Relaxed structures: Mg5Zr4

In Mg5Zr4, a fraction x of the Zr atoms was replaced by Ta. Every composition used one cell of 9 atoms with 4 of these sites, and the atoms and the lattice relaxed.

Mg5Zr4 (I4/mmm), relaxed in SG4 (VASP):
{"group": "I4/mmm", "cell": {"a": 9.848, "c": 4.137}, "sites": [["Mg", "2a", 0, 0, 0], ["Mg", "8h", 0.1702, 0.1702, 0.5], ["Zr", "8i", 0, 0.341, 0]]}

Mg5Zr4 (I4/mmm), relaxed in HSEsol (our DFT code):
{"group": "I4/mmm", "cell": {"a": 9.757, "c": 4.215}, "sites": [["Mg", "2a", 0, 0, 0], ["Mg", "8h", 0.1704, 0.1704, 0.5], ["Zr", "8i", 0, 0.34, 0]]}

Mg5Zr3Ta (Imm2), relaxed in PBEsol (our DFT code):
{"group": "Imm2", "cell": {"a": 3.811, "b": 10.078, "c": 10.081}, "sites": [["Mg", "2a", 0, 0, 0.0012], ["Mg", "4d", 0, 0.3283, 0.6733], ["Mg", "4d", 0, 0.3377, 0.3239], ["Ta", "2a", 0, 0, 0.6461], ["Zr", "2a", 0, 0, 0.3476], ["Zr", "4d", 0, 0.3419, 0.0053]]}

Mg5Zr3Ta (Imm2), relaxed in SG4 (VASP):
{"group": "Imm2", "cell": {"a": 3.829, "b": 10.09, "c": 10.07}, "sites": [["Mg", "2a", 0, 0, 0.9989], ["Mg", "4d", 0, 0.3282, 0.3265], ["Mg", "4d", 0, 0.3378, 0.6761], ["Ta", "2a", 0, 0, 0.354], ["Zr", "2a", 0, 0, 0.6524], ["Zr", "4d", 0, 0.3412, 0.9947]]}

Mg5Zr3Ta (Imm2), relaxed in HSEsol (our DFT code):
{"group": "Imm2", "cell": {"a": 3.834, "b": 10.155, "c": 10.036}, "sites": [["Mg", "2a", 0, 0, 0.0019], ["Mg", "4d", 0, 0.3285, 0.6756], ["Mg", "4d", 0, 0.3393, 0.3218], ["Ta", "2a", 0, 0, 0.6419], ["Zr", "2a", 0, 0, 0.3497], ["Zr", "4d", 0, 0.3381, 0.0058]]}

Mg5Zr2Ta2 (Immm), relaxed in PBEsol (our DFT code):
{"group": "Immm", "cell": {"a": 3.659, "b": 10.106, "c": 10.162}, "sites": [["Mg", "2a", 0, 0, 0], ["Mg", "8l", 0, 0.322, 0.337], ["Ta", "4g", 0, 0.3566, 0], ["Zr", "4i", 0, 0, 0.3406]]}

Mg5Zr2Ta2 (Immm), relaxed in SG4 (VASP):
{"group": "Immm", "cell": {"a": 3.666, "b": 10.105, "c": 10.181}, "sites": [["Mg", "2a", 0, 0, 0], ["Mg", "8l", 0, 0.3218, 0.3369], ["Ta", "4g", 0, 0.3566, 0], ["Zr", "4i", 0, 0, 0.3403]]}

Mg5Zr2Ta2 (Immm), relaxed in HSE06 (our DFT code):
{"group": "Immm", "cell": {"a": 3.682, "b": 10.15, "c": 10.3}, "sites": [["Mg", "2a", 0, 0, 0], ["Mg", "8l", 0, 0.3199, 0.337], ["Ta", "4g", 0, 0.359, 0], ["Zr", "4i", 0, 0, 0.3383]]}

Mg5Zr2Ta2 (Immm), relaxed in HSEsol (our DFT code):
{"group": "Immm", "cell": {"a": 3.654, "b": 10.092, "c": 10.232}, "sites": [["Mg", "2a", 0, 0, 0], ["Mg", "8l", 0, 0.3202, 0.3369], ["Ta", "4g", 0, 0.3587, 0], ["Zr", "4i", 0, 0, 0.3389]]}

Mg5ZrTa3 (Imm2), relaxed in PBEsol (our DFT code):
{"group": "Imm2", "cell": {"a": 3.542, "b": 10.117, "c": 10.111}, "sites": [["Mg", "2a", 0, 0, 0.9996], ["Mg", "4d", 0, 0.3236, 0.3346], ["Mg", "4d", 0, 0.3293, 0.6681], ["Ta", "2a", 0, 0, 0.3513], ["Ta", "4d", 0, 0.3516, 0.993], ["Zr", "2a", 0, 0, 0.6575]]}

Mg5ZrTa3 (Imm2), relaxed in SG4 (VASP):
{"group": "Imm2", "cell": {"a": 3.548, "b": 10.123, "c": 10.124}, "sites": [["Mg", "2a", 0, 0, 0.0003], ["Mg", "4d", 0, 0.3235, 0.6655], ["Mg", "4d", 0, 0.3293, 0.3317], ["Ta", "2a", 0, 0, 0.6489], ["Ta", "4d", 0, 0.3515, 0.0069], ["Zr", "2a", 0, 0, 0.3423]]}

Mg5ZrTa3 (Imm2), relaxed in HSEsol (our DFT code):
{"group": "Imm2", "cell": {"a": 3.541, "b": 10.117, "c": 10.136}, "sites": [["Mg", "2a", 0, 0, 0.0013], ["Mg", "4d", 0, 0.3223, 0.6662], ["Mg", "4d", 0, 0.3289, 0.3313], ["Ta", "2a", 0, 0, 0.6474], ["Ta", "4d", 0, 0.3522, 0.0071], ["Zr", "2a", 0, 0, 0.3422]]}

Mg5Ta4 (I4/mmm), relaxed in PBEsol (our DFT code):
{"group": "I4/mmm", "cell": {"a": 10.059, "c": 3.453}, "sites": [["Mg", "2a", 0, 0, 0], ["Mg", "8h", 0.1695, 0.1695, 0.5], ["Ta", "8i", 0, 0.3503, 0]]}

Mg5Ta4 (I4/mmm), relaxed in SG4 (VASP):
{"group": "I4/mmm", "cell": {"a": 10.068, "c": 3.457}, "sites": [["Mg", "2a", 0, 0, 0], ["Mg", "8h", 0.1696, 0.1696, 0.5], ["Ta", "8i", 0, 0.3502, 0]]}

Mg5Ta4 (I4/mmm), relaxed in HSEsol (our DFT code):
{"group": "I4/mmm", "cell": {"a": 10.068, "c": 3.442}, "sites": [["Mg", "2a", 0, 0, 0], ["Mg", "8h", 0.17, 0.17, 0.5], ["Ta", "8i", 0, 0.3507, 0]]}
